Tetragonal Sc3Ti2N3O4 from first principles

Sc3Ti2N3O4 was derived from La3Ti2N3O4 (I-4m2) by replacing La by Sc.

How was it computed?
Structure relaxed by PBEsol in the program VASP. Also run on that structure: LAK (VASP). Relaxed separately: the machine-learned potential SevenNet-l3i5.

Computing times, on virtual CPUs of a shared server
Method | k-points | One run
PBEsol (VASP) | 7×7×7 | 4.2 min on 1 CPU
LAK (VASP) | 7×7×7 | 5.3 min on 2 CPUs
SevenNet-l3i5 | n/a | 1.1 s on 1 CPU
One run is the wall time to compute the 12-atom cell from scratch, at fixed geometry with those k-points, plus any analysis of its bands, orbitals and charges, which differs between methods.

A machine-learned potential finds that this structure, once disturbed, distorts and gains at least 264 meV per atom.

Where are the atoms?
The crystal is tetragonal (I-4m2). Its primitive cell in extended XYZ format, in Å:
12
Lattice="0 -2.6686 2.6686 0 2.6686 2.6686 -9.4121 -2.6686 0" pbc="T T T"
N 0 0 2.669
N -7.55 -1.334 1.334
N -1.862 -1.334 1.334
O -4.041 0 2.669
O -5.371 -2.669 2.669
O -7.049 -1.334 4.003
O -2.363 -1.334 4.003
Ti -1.93 0 2.669
Ti -7.482 -2.669 2.669
Sc 0 0 0
Sc -5.96 0 2.669
Sc -3.452 -2.669 2.669

Ti has 3 N at 1.89 to 1.93 and 3 O at 1.94 to 2.11 Å.

What is known of its stability?
At 0 K, SevenNet-l3i5 finds it unstable, with imaginary vibration at the zone centre (down to 247i cm⁻¹).

What does the calculation predict?
Property | Method and value
Band gap (eV) | PBEsol gives 0.40, LAK gives 0.99
Formation energy (eV/atom) | PBEsol gives −2.305, SevenNet-l3i5 gives −2.200
Volume per atom (Å³) | PBEsol gives 11.17, SevenNet-l3i5 gives 11.43
Harmonic-mean electron mass (m_e) | PBEsol gives 0.649
Harmonic-mean hole mass (m_e) | PBEsol gives 0.39

In PBEsol the gap is direct; the valence edge is mainly N p; the conduction edge is mainly Ti d and Sc d.